Relaxed structures: RuPd5GeSi2

One point defect at a time was put into RuPd5GeSi2: Si vacancy; Pd vacancy (site 1 of 3); Ge-on-Pd antisite (site 3 of 3). The perfect cell has 36 atoms. Its lattice was held, and the atoms relaxed.

RuPd5GeSi2 (Amm2), relaxed in r2SCAN:
{"group": "Amm2", "cell": {"a": 3.705, "b": 11.172, "c": 6.305}, "sites": [["Ge", "2b", 0.5, 0, 0.9907], ["Pd", "2b", 0.5, 0, 0.3962], ["Pd", "4d", 0, 0.1354, 0.1387], ["Pd", "4e", 0.5, 0.1984, 0.7881], ["Ru", "2a", 0, 0, 0.7375], ["Si", "4d", 0, 0.1638, 0.511]]}

A neutral Si vacancy in RuPd5GeSi2 (Amm2), 36-atom cell, relaxed in r2SCAN:
35
Lattice="7.4108 0 0 3.7054 0 -6.3051 0 11.1717 0" pbc="T T T"
Ge 5.552 0.005 -6.299
Si 11.012 3.717 -6.263
Pd 5.505 5.262 -5.691
Pd 9.335 5.581 -5.461
Pd 9.187 2.34 -5.229
Pd 5.626 2.321 -5.15
Pd 9.265 9.039 -4.988
Pd 5.548 9.064 -4.879
Ru 7.424 0.098 -4.752
Ru 3.692 0.302 -4.668
Pd 7.48 4.119 -3.991
Pd 7.444 7.125 -4.029
Pd 3.658 7.196 -3.968
Pd 3.64 3.871 -3.852
Si 7.351 1.883 -3.313
Si 3.753 9.548 -3.309
Ge 5.511 5.541 -3.212
Si 7.365 9.409 -3.248
Ge 1.873 5.674 -2.86
Pd 1.813 10.874 -2.628
Pd 5.614 11.104 -2.598
Pd 5.584 7.905 -2.036
Pd 5.617 3.264 -1.884
Pd 1.804 3.464 -1.659
Ru 7.239 5.553 -1.463
Ru 3.867 5.548 -1.427
Pd 3.634 1.416 -1.206
Pd 1.871 7.582 -1.141
Pd 7.477 1.466 -0.995
Pd 3.725 9.65 -0.914
Pd 7.4 9.652 -0.825
Si 3.754 3.616 -0.139
Si 4.073 7.424 -0.058
Ge 5.569 0.076 -0.029
Si 7.123 7.392 -0.036

A neutral Si vacancy in RuPd5GeSi2 (Amm2), 36-atom cell, relaxed in PBEsol:
35
Lattice="7.2829 0 0 3.6415 0 -6.3242 0 11.101 0" pbc="T T T"
Ge 9.112 0.074 -6.313
Si 10.827 3.697 -6.262
Pd 5.404 5.44 -5.727
Pd 9.176 5.518 -5.498
Pd 5.531 2.345 -5.194
Pd 9.026 2.292 -5.183
Pd 5.466 8.892 -5.025
Pd 9.108 8.987 -4.986
Ru 7.253 0.077 -4.742
Ru 3.675 0.311 -4.64
Pd 7.332 4.096 -4.009
Pd 3.572 7.13 -3.96
Pd 7.351 7.056 -4.008
Pd 3.586 3.835 -3.853
Si 7.208 1.86 -3.287
Si 3.736 9.46 -3.309
Ge 5.409 5.516 -3.246
Si 7.207 9.324 -3.239
Ge 1.85 5.563 -2.907
Pd 1.778 10.807 -2.643
Pd 5.521 11.067 -2.561
Pd 5.476 7.864 -2.047
Pd 5.521 3.223 -1.914
Pd 1.777 3.452 -1.613
Ru 7.091 5.513 -1.469
Ru 3.821 5.52 -1.422
Pd 1.824 7.595 -1.416
Pd 3.563 1.407 -1.188
Pd 7.351 1.458 -0.958
Pd 3.673 9.604 -0.903
Pd 7.253 9.594 -0.812
Si 3.731 3.603 -0.116
Si 7.086 7.34 -0.017
Si 3.894 7.39 -0.031
Ge 1.812 11.085 -0.015

A neutral Pd vacancy (site 1 of 3) in RuPd5GeSi2 (Amm2), 36-atom cell, relaxed in r2SCAN:
35
Lattice="7.4108 0 0 3.7054 0 -6.3051 0 11.1717 0" pbc="T T T"
Si 3.785 7.434 -6.294
Ge 5.535 11.09 -6.25
Ge 9.26 11.164 -6.216
Pd 9.315 6.014 -5.779
Pd 5.445 5.707 -5.439
Pd 5.46 8.768 -5.109
Pd 9.359 8.803 -5.06
Pd 5.539 2.138 -4.911
Pd 9.249 2.103 -4.792
Ru 7.38 11.038 -4.651
Ru 3.713 11.023 -4.619
Pd 3.735 4.033 -4.003
Pd 7.338 4.058 -4.018
Pd 7.363 7.028 -4.017
Ge 9.317 5.642 -3.307
Si 3.757 9.121 -3.308
Si 3.652 1.738 -3.193
Si 7.429 1.758 -3.204
Si 7.376 9.235 -3.249
Ge 5.53 5.473 -2.829
Pd 1.812 0.076 -2.491
Pd 5.559 0.31 -2.509
Pd 1.925 7.989 -2.185
Pd 1.83 3.255 -2.048
Pd 5.47 7.829 -2.037
Ru 3.485 5.621 -1.484
Ru 7.616 5.641 -1.483
Pd 5.54 3.637 -1.029
Pd 3.745 9.69 -0.929
Pd 7.351 9.654 -0.925
Pd 3.676 1.561 -0.805
Pd 7.407 1.569 -0.796
Si 3.591 7.457 -0.084
Si 0.368 3.817 -0.043
Si 3.292 3.802 -0.046

A neutral Pd vacancy (site 1 of 3) in RuPd5GeSi2 (Amm2), 36-atom cell, relaxed in PBEsol:
35
Lattice="7.2829 0 0 3.6415 0 -6.3242 0 11.101 0" pbc="T T T"
Si 3.671 7.356 -6.292
Ge 5.446 11.002 -6.147
Pd 9.14 5.722 -5.777
Pd 5.353 5.678 -5.506
Pd 9.084 2.276 -5.052
Pd 9.233 8.664 -5.064
Pd 5.315 8.733 -5.03
Pd 5.451 2.11 -4.876
Ru 3.526 11.01 -4.624
Ru 7.38 11.002 -4.633
Pd 3.687 4.041 -4.014
Pd 7.2 4.072 -4.022
Pd 7.238 7.015 -4.017
Ge 9.175 5.643 -3.305
Si 3.483 1.764 -3.209
Si 7.408 1.778 -3.223
Si 3.655 9.16 -3.221
Si 7.246 9.22 -3.192
Ge 5.411 5.539 -2.937
Pd 5.462 0.277 -2.563
Pd 1.801 10.995 -2.402
Pd 1.805 3.277 -2.064
Pd 1.879 7.934 -2.113
Pd 5.388 7.784 -1.961
Ru 3.445 5.58 -1.474
Ru 7.468 5.612 -1.502
Pd 5.455 3.504 -1.434
Pd 7.209 9.589 -0.856
Pd 3.547 1.514 -0.83
Pd 7.359 1.533 -0.825
Pd 3.694 9.609 -0.834
Ge 5.462 0.07 -0.021
Si 3.392 3.744 -0.037
Si 0.232 3.781 -0.049
Si 3.548 7.386 -0.043

A neutral Ge-on-Pd antisite (site 3 of 3) in RuPd5GeSi2 (Amm2), 36-atom cell, relaxed in r2SCAN:
36
Lattice="7.4108 0 0 3.7054 0 -6.3051 0 11.1717 0" pbc="T T T"
Ge 9.263 11.07 -5.988
Pd 5.558 5.549 -5.722
Pd 9.263 5.92 -5.719
Pd 5.558 2.421 -5.215
Pd 9.263 2.119 -4.841
Ge 5.558 9.188 -4.837
Pd 9.263 9.02 -4.651
Ru 3.94 11.144 -4.536
Ru 7.176 11.144 -4.536
Pd 3.632 4.15 -4.189
Pd 7.484 4.15 -4.189
Pd 3.964 7.284 -4.087
Pd 7.152 7.284 -4.087
Si 3.828 1.905 -3.246
Si 7.288 1.905 -3.246
Ge 9.263 5.623 -3.239
Ge 5.558 5.547 -3.133
Si 3.584 9.42 -2.952
Si 7.532 9.42 -2.952
Pd 1.853 0.141 -2.559
Pd 5.558 10.767 -2.231
Pd 5.558 3.293 -2.079
Pd 1.853 3.205 -2.004
Pd 1.853 7.778 -1.966
Pd 5.558 7.764 -1.653
Ru 3.66 5.467 -1.622
Ru 7.456 5.467 -1.622
Pd 3.878 1.452 -0.88
Pd 7.238 1.452 -0.88
Pd 3.555 9.549 -0.602
Pd 7.561 9.549 -0.602
Si 3.698 3.694 -0.189
Si 7.418 3.694 -0.189
Si 3.618 7.232 -0.168
Si 7.498 7.232 -0.168
Ge 1.853 0.266 -0.1

A neutral Ge-on-Pd antisite (site 3 of 3) in RuPd5GeSi2 (Amm2), 36-atom cell, relaxed in PBEsol:
36
Lattice="7.2829 0 0 3.6415 0 -6.3242 0 11.101 0" pbc="T T T"
Ge 9.104 11.005 -6.067
Pd 5.462 5.377 -5.813
Pd 9.104 5.68 -5.557
Pd 5.462 2.393 -5.154
Pd 9.104 8.815 -4.986
Ge 5.462 9.038 -4.988
Pd 9.104 2.085 -4.861
Ru 3.871 11.005 -4.603
Ru 7.054 11.005 -4.603
Pd 3.536 4.046 -4.054
Pd 7.389 4.046 -4.054
Pd 3.858 7.15 -4.113
Pd 7.067 7.15 -4.113
Ge 5.462 5.459 -3.275
Si 3.812 1.786 -3.225
Si 7.113 1.786 -3.225
Si 3.492 9.305 -3.055
Si 7.432 9.305 -3.055
Ge 1.821 5.538 -3.022
Pd 1.821 0.208 -2.604
Pd 5.462 10.841 -2.31
Pd 5.462 3.265 -2.08
Pd 1.821 7.748 -1.983
Pd 5.462 7.883 -1.897
Pd 1.821 3.336 -1.698
Ru 3.771 5.539 -1.551
Ru 7.153 5.539 -1.551
Pd 3.814 1.5 -0.844
Pd 7.111 1.5 -0.844
Pd 3.482 9.577 -0.722
Pd 7.443 9.577 -0.722
Ge 1.821 0.314 -0.135
Si 3.799 3.748 -0.08
Si 7.126 3.748 -0.08
Si 3.766 7.311 -0.132
Si 7.159 7.311 -0.132
